Relaxed structures: Fe

The amount of Li in Fe was varied, by putting it in place of one Fe atom in cells of 32, 16 and 8 atoms. In each cell the atoms and the lattice relaxed.

Li substituting for Fe in Fe (Im-3m), 3.12% Li, spin-polarized, relaxed in PBE (VASP):
{"group": "Fm-3m", "cell": {"a": 11.324}, "sites": [["Fe", "4b", 0, 0, 0.5], ["Fe", "8c", 0.25, 0.25, 0.25], ["Fe", "24d", 0, 0.25, 0.25], ["Fe", "24e", 0, 0, 0.2487], ["Fe", "32f", 0.1248, 0.1248, 0.3752], ["Fe", "32f", 0.1253, 0.1253, 0.1253], ["Li", "4a", 0, 0, 0]]}

Li substituting for Fe in Fe (Im-3m), 6.25% Li, spin-polarized, relaxed in PBE (VASP):
{"group": "Pm-3m", "cell": {"a": 5.668}, "sites": [["Fe", "1b", 0.5, 0.5, 0.5], ["Fe", "3c", 0, 0.5, 0.5], ["Fe", "3d", 0, 0, 0.5], ["Fe", "8g", 0.2501, 0.2501, 0.2501], ["Li", "1a", 0, 0, 0]]}

Li substituting for Fe in Fe (Im-3m), 12.5% Li, spin-polarized, relaxed in PBE (VASP):
{"group": "Im-3m", "cell": {"a": 5.667}, "sites": [["Fe", "6b", 0, 0, 0.5], ["Fe", "8c", 0.25, 0.25, 0.25], ["Li", "2a", 0, 0, 0]]}

Li substituting for Fe in Fe (Im-3m), 12.5% Li, spin-polarized, relaxed in MS2 (GPAW):
{"group": "Im-3m", "cell": {"a": 5.635}, "sites": [["Fe", "6b", 0, 0, 0.5], ["Fe", "8c", 0.25, 0.25, 0.25], ["Li", "2a", 0, 0, 0]]}
